Relaxed structures: Ca2PtAu

Films of Ca2PtAu with (010) faces were cut to different thicknesses. Each has the bulk's composition, and bare surfaces. Indices refer to the conventional cell of the ordered crystal (P21/m). The in-plane lattice was held at the bulk's, and all atoms relaxed.

Ca2PtAu (P21/m), relaxed in PBEsol:
{"group": "P2_1/m", "cell": {"a": 5.737, "b": 4.418, "c": 7.819, "beta": 110.3}, "sites": [["Au", "2e", 0.336, 0.25, 0.2118], ["Ca", "2e", 0.2104, 0.75, 0.4335], ["Ca", "2e", 0.2263, 0.75, 0.9249], ["Pt", "2e", 0.3486, 0.25, 0.7104]]}

The (010) surface of Ca2PtAu (P21/m), 4.4 Å film, relaxed in r2SCAN:
8
Lattice="7.9369 -0.0024 0 -2.0216 5.4333 0 0 0 15.2094" pbc="T T F"
Ca 6.948 1.428 6.429
Au 4.978 3.868 6.476
Ca 2.917 1.198 6.555
Pt 0.972 3.625 6.836
Pt 4.944 1.806 8.373
Au 0.938 1.563 8.733
Ca 2.998 4.233 8.654
Ca -1.033 4.003 8.78

The (010) surface of Ca2PtAu (P21/m), 4.4 Å film, relaxed in PBEsol:
8
Lattice="7.8195 -0.0007 0 -1.9906 5.3808 0 0 0 15.2094" pbc="T T F"
Ca 6.843 1.413 6.432
Ca 2.879 1.196 6.541
Au 4.898 3.824 6.499
Pt 0.96 3.601 6.832
Pt 4.869 1.779 8.378
Au 0.931 1.556 8.711
Ca 2.95 4.184 8.669
Ca -1.014 3.967 8.778

The (010) surface of Ca2PtAu (P21/m), 6.6 Å film, relaxed in r2SCAN:
12
Lattice="7.9369 -0.0024 0 -2.0216 5.4333 0 0 0 17.4189" pbc="T T F"
Au 4.878 3.664 6.531
Ca 2.984 1.154 6.563
Ca 6.92 1.337 6.575
Pt 1.001 3.521 6.617
Au 1.024 1.695 8.709
Pt 4.928 1.805 8.709
Ca -0.942 4.153 8.709
Ca 2.878 4.234 8.709
Ca 6.92 1.337 10.844
Pt 1.001 3.521 10.802
Ca 2.984 1.154 10.856
Au 4.878 3.664 10.888

The (010) surface of Ca2PtAu (P21/m), 6.6 Å film, relaxed in PBEsol:
12
Lattice="7.8195 -0.0007 0 -1.9906 5.3808 0 0 0 17.4189" pbc="T T F"
Au 4.784 3.627 6.54
Ca 2.941 1.131 6.559
Ca 6.818 1.327 6.584
Pt 1.006 3.483 6.623
Au 1.022 1.687 8.709
Pt 4.848 1.807 8.709
Ca -0.93 4.113 8.709
Ca 2.839 4.205 8.709
Ca 6.818 1.327 10.835
Pt 1.006 3.483 10.796
Ca 2.941 1.131 10.86
Au 4.784 3.627 10.879

The (010) surface of Ca2PtAu (P21/m), 8.8 Å film, relaxed in r2SCAN:
16
Lattice="7.9369 -0.0024 0 -2.0216 5.4333 0 0 0 19.6283" pbc="T T F"
Ca 2.955 1.279 6.549
Au 4.931 3.808 6.521
Ca 6.937 1.451 6.567
Pt 0.965 3.647 6.654
Pt 4.915 1.911 8.614
Ca 2.883 4.326 8.695
Au 1.023 1.834 8.762
Ca -0.947 4.244 8.756
Ca 3.032 1.105 10.934
Ca 6.862 1.187 10.872
Au 4.893 3.597 10.867
Pt 1.001 3.52 11.014
Pt 4.951 1.784 12.975
Au 0.985 1.623 13.107
Ca -1.021 3.98 13.062
Ca 2.96 4.152 13.08

The (010) surface of Ca2PtAu (P21/m), 8.8 Å film, relaxed in PBEsol:
16
Lattice="7.8195 -0.0007 0 -1.9906 5.3808 0 0 0 19.6283" pbc="T T F"
Au 4.846 3.773 6.538
Ca 2.911 1.268 6.552
Ca 6.833 1.44 6.576
Pt 0.959 3.618 6.664
Pt 4.836 1.907 8.621
Ca 2.844 4.294 8.704
Au 1.012 1.829 8.761
Ca -0.936 4.206 8.758
Ca 2.985 1.086 10.924
Ca 6.765 1.174 10.87
Au 4.816 3.551 10.868
Pt 0.993 3.473 11.008
Pt 4.87 1.762 12.965
Au 0.983 1.607 13.091
Ca -1.004 3.94 13.052
Ca 2.918 4.112 13.076
